Relaxed structures: AuInO2

Films of AuInO2 with (10-10) faces were cut to different thicknesses. Each has the bulk's composition, and bare surfaces. The in-plane lattice was held at the bulk's, and all atoms relaxed.

The (10-10) surface of AuInO2 (R-3m), 3.8 Å film, relaxed in r2SCAN (VASP):
16
Lattice="3.325 0 0 0 18.5767 0 0 0 15.8696" pbc="T T F"
O 1.663 8.025 6.543
In 1.663 15.96 6.54
O 1.663 4.127 6.767
Au 1.663 6.115 6.773
O 0 14.653 7.059
Au 0 12.647 7.613
In 0 3.057 7.689
O 1.663 1.692 7.848
O 0 10.693 8.021
In 1.663 9.327 8.181
Au 1.663 18.314 8.257
O 1.663 16.308 8.811
Au 0 6.27 9.096
O 0 8.257 9.103
O 0 4.359 9.326
In 0 15.001 9.33

The (10-10) surface of AuInO2 (R-3m), 3.8 Å film, relaxed in PBEsol (VASP):
16
Lattice="3.3135 0 0 0 18.5074 0 0 0 15.8696" pbc="T T F"
O 1.657 7.975 6.515
In 1.657 15.933 6.557
O 1.657 4.102 6.796
Au 1.657 6.078 6.79
O 0 14.598 7.023
Au 0 12.614 7.587
In 0 3.04 7.735
O 1.657 1.671 7.888
O 0 10.668 7.981
In 1.657 9.298 8.135
Au 1.657 18.231 8.283
O 1.657 16.247 8.846
Au 0 6.26 9.079
O 0 8.236 9.074
In 0 14.913 9.313
O 0 4.364 9.355

The (10-10) surface of AuInO2 (R-3m), 4.8 Å film, relaxed in r2SCAN (VASP):
20
Lattice="3.325 0 0 0 18.5767 0 0 0 16.8261" pbc="T T F"
O 1.663 4.115 6.436
In 1.663 15.64 6.575
Au 1.663 6.157 6.672
O 1.663 8.054 6.68
In 0 3.242 7.35
O 0 14.489 7.471
O 0 10.464 7.62
Au 0 12.416 7.653
O 1.663 2.01 8.164
Au 1.663 0 8.413
In 1.663 9.288 8.413
O 1.663 16.566 8.662
Au 0 6.161 9.173
O 0 8.113 9.206
O 0 4.088 9.355
In 0 15.334 9.476
O 1.663 10.522 10.146
Au 1.663 12.42 10.154
In 1.663 2.937 10.251
O 1.663 14.462 10.39

The (10-10) surface of AuInO2 (R-3m), 4.8 Å film, relaxed in PBEsol (VASP):
20
Lattice="3.3135 0 0 0 18.5074 0 0 0 16.8261" pbc="T T F"
O 1.657 4.151 6.302
Au 1.657 6.163 6.637
O 1.657 8.057 6.658
In 1.657 15.701 6.763
In 0 3.231 7.188
O 0 14.475 7.616
O 0 10.468 7.662
Au 0 12.415 7.78
O 1.657 1.954 7.912
Au 1.657 0 8.413
In 1.657 9.254 8.413
O 1.657 16.553 8.914
Au 0 6.093 9.046
O 0 4.032 9.21
O 0 8.04 9.164
In 0 15.276 9.638
In 1.657 2.807 10.063
O 1.657 10.451 10.168
Au 1.657 12.344 10.189
O 1.657 14.356 10.525

The (10-10) surface of AuInO2 (R-3m), 5.7 Å film, relaxed in r2SCAN (VASP):
24
Lattice="3.325 0 0 0 18.5767 0 0 0 17.7827" pbc="T T F"
O 1.663 7.941 6.246
Au 1.663 6.035 6.428
O 1.663 3.989 6.453
In 1.663 15.605 6.92
O 0 10.485 7.434
In 0 3.227 7.459
Au 0 12.463 7.618
O 0 14.499 7.662
In 1.663 9.26 7.834
O 1.663 2.04 8.337
Au 1.663 0.003 8.607
O 1.663 16.574 8.811
O 0 8.195 8.972
Au 0 6.189 9.176
O 0 4.152 9.446
In 0 15.509 9.949
O 1.663 10.27 10.121
Au 1.663 12.306 10.165
In 1.663 2.965 10.324
O 1.663 14.284 10.349
In 0 9.164 10.863
O 0 2.203 11.329
Au 0 0.157 11.355
O 0 16.828 11.537

The (10-10) surface of AuInO2 (R-3m), 5.7 Å film, relaxed in PBEsol (VASP):
24
Lattice="3.3135 0 0 0 18.5074 0 0 0 17.7827" pbc="T T F"
O 1.657 7.889 6.204
O 1.657 3.962 6.443
Au 1.657 5.995 6.448
In 1.657 15.569 6.987
O 0 10.468 7.361
In 0 3.209 7.465
Au 0 12.422 7.661
O 0 14.441 7.741
In 1.657 9.234 7.773
O 1.657 2.018 8.343
Au 1.657 0.003 8.685
O 0 8.161 8.89
O 1.657 16.516 8.893
Au 0 6.166 9.098
O 0 4.151 9.44
O 1.657 10.235 10.042
In 0 15.443 10.01
Au 1.657 12.254 10.122
In 1.657 2.96 10.318
O 1.657 14.209 10.421
In 0 9.108 10.795
Au 0 0.174 11.334
O 0 2.208 11.34
O 0 16.788 11.579
